Relaxed structures: FeCo2Ge

In FeCo2Ge, one Co atom in 16 was replaced by Al, Ga or Pd. All runs used one cell of 32 atoms, in which the atoms and the lattice relaxed.

Al substituting for Co in FeCo2Ge (Fm-3m), 1 in 16, spin-polarized, relaxed in r2SCAN:
{"group": "F-43m", "cell": {"a": 11.474}, "sites": [["Al", "4a", 0, 0, 0], ["Co", "4b", 0, 0, 0.5], ["Co", "4c", 0.25, 0.25, 0.25], ["Co", "4d", 0.25, 0.25, 0.75], ["Co", "24f", 0, 0, 0.2468], ["Co", "24g", 0, 0.25, 0.75], ["Fe", "16e", 0.1241, 0.1241, 0.6241], ["Fe", "16e", 0.1273, 0.1273, 0.1273], ["Ge", "16e", 0.1248, 0.1248, 0.3752], ["Ge", "16e", 0.1294, 0.1294, 0.8706]]}

Al substituting for Co in FeCo2Ge (Fm-3m), 1 in 16, spin-polarized, relaxed in PBEsol:
{"group": "F-43m", "cell": {"a": 11.347}, "sites": [["Al", "4a", 0, 0, 0], ["Co", "4b", 0, 0, 0.5], ["Co", "4c", 0.25, 0.25, 0.25], ["Co", "4d", 0.25, 0.25, 0.75], ["Co", "24f", 0, 0, 0.2457], ["Co", "24g", 0.0001, 0.25, 0.75], ["Fe", "16e", 0.1227, 0.1227, 0.6227], ["Fe", "16e", 0.1269, 0.1269, 0.1269], ["Ge", "16e", 0.1246, 0.1246, 0.3754], ["Ge", "16e", 0.1306, 0.1306, 0.8694]]}

Al substituting for Co in FeCo2Ge (Fm-3m), 1 in 16, spin-polarized, relaxed in r2SCAN+rVV10:
{"group": "F-43m", "cell": {"a": 11.437}, "sites": [["Al", "4a", 0, 0, 0], ["Co", "4b", 0, 0, 0.5], ["Co", "4c", 0.25, 0.25, 0.25], ["Co", "4d", 0.25, 0.25, 0.75], ["Co", "24f", 0, 0, 0.247], ["Co", "24g", 0.0001, 0.25, 0.75], ["Fe", "16e", 0.124, 0.124, 0.624], ["Fe", "16e", 0.1272, 0.1272, 0.1272], ["Ge", "16e", 0.1249, 0.1249, 0.3751], ["Ge", "16e", 0.1294, 0.1294, 0.8706]]}

Ga substituting for Co in FeCo2Ge (Fm-3m), 1 in 16, spin-polarized, relaxed in r2SCAN:
{"group": "F-43m", "cell": {"a": 11.485}, "sites": [["Co", "4b", 0, 0, 0.5], ["Co", "4c", 0.25, 0.25, 0.25], ["Co", "4d", 0.25, 0.25, 0.75], ["Co", "24f", 0, 0, 0.248], ["Co", "24g", 0.0001, 0.25, 0.75], ["Fe", "16e", 0.1239, 0.1239, 0.6239], ["Fe", "16e", 0.1271, 0.1271, 0.1271], ["Ga", "4a", 0, 0, 0], ["Ge", "16e", 0.1249, 0.1249, 0.3751], ["Ge", "16e", 0.13, 0.13, 0.87]]}

Ga substituting for Co in FeCo2Ge (Fm-3m), 1 in 16, spin-polarized, relaxed in PBEsol:
{"group": "F-43m", "cell": {"a": 11.355}, "sites": [["Co", "4b", 0, 0, 0.5], ["Co", "4c", 0.25, 0.25, 0.25], ["Co", "4d", 0.25, 0.25, 0.75], ["Co", "24f", 0, 0, 0.2482], ["Co", "24g", 0.0002, 0.25, 0.75], ["Fe", "16e", 0.123, 0.123, 0.623], ["Fe", "16e", 0.1265, 0.1265, 0.1265], ["Ga", "4a", 0, 0, 0], ["Ge", "16e", 0.1249, 0.1249, 0.3751], ["Ge", "16e", 0.1306, 0.1306, 0.8694]]}

Ga substituting for Co in FeCo2Ge (Fm-3m), 1 in 16, spin-polarized, relaxed in r2SCAN+rVV10:
{"group": "F-43m", "cell": {"a": 11.447}, "sites": [["Co", "4b", 0, 0, 0.5], ["Co", "4c", 0.25, 0.25, 0.25], ["Co", "4d", 0.25, 0.25, 0.75], ["Co", "24f", 0, 0, 0.248], ["Co", "24g", 0.0001, 0.25, 0.75], ["Fe", "16e", 0.1239, 0.1239, 0.6239], ["Fe", "16e", 0.1271, 0.1271, 0.1271], ["Ga", "4a", 0, 0, 0], ["Ge", "16e", 0.1249, 0.1249, 0.3751], ["Ge", "16e", 0.1299, 0.1299, 0.8701]]}

Pd substituting for Co in FeCo2Ge (Fm-3m), 1 in 16, spin-polarized, relaxed in r2SCAN:
{"group": "F-43m", "cell": {"a": 11.492}, "sites": [["Co", "4b", 0, 0, 0.5], ["Co", "4c", 0.25, 0.25, 0.25], ["Co", "4d", 0.25, 0.25, 0.75], ["Co", "24f", 0, 0, 0.2494], ["Co", "24g", 0.0002, 0.25, 0.25], ["Fe", "16e", 0.1247, 0.1247, 0.6247], ["Fe", "16e", 0.1293, 0.1293, 0.1293], ["Ge", "16e", 0.124, 0.124, 0.376], ["Ge", "16e", 0.1284, 0.1284, 0.8716], ["Pd", "4a", 0, 0, 0]]}

Pd substituting for Co in FeCo2Ge (Fm-3m), 1 in 16, spin-polarized, relaxed in PBEsol:
{"group": "F-43m", "cell": {"a": 11.359}, "sites": [["Co", "4b", 0, 0, 0.5], ["Co", "4c", 0.25, 0.25, 0.25], ["Co", "4d", 0.25, 0.25, 0.75], ["Co", "24f", 0, 0, 0.2512], ["Co", "24g", 0.001, 0.25, 0.75], ["Fe", "16e", 0.1243, 0.1243, 0.6243], ["Fe", "16e", 0.1293, 0.1293, 0.1293], ["Ge", "16e", 0.1246, 0.1246, 0.3754], ["Ge", "16e", 0.1274, 0.1274, 0.8726], ["Pd", "4a", 0, 0, 0]]}

Pd substituting for Co in FeCo2Ge (Fm-3m), 1 in 16, spin-polarized, relaxed in r2SCAN+rVV10:
{"group": "F-43m", "cell": {"a": 11.453}, "sites": [["Co", "4b", 0, 0, 0.5], ["Co", "4c", 0.25, 0.25, 0.25], ["Co", "4d", 0.25, 0.25, 0.75], ["Co", "24f", 0, 0, 0.2495], ["Co", "24g", 0.0002, 0.25, 0.25], ["Fe", "16e", 0.1247, 0.1247, 0.6247], ["Fe", "16e", 0.1293, 0.1293, 0.1293], ["Ge", "16e", 0.124, 0.124, 0.376], ["Ge", "16e", 0.1283, 0.1283, 0.8717], ["Pd", "4a", 0, 0, 0]]}
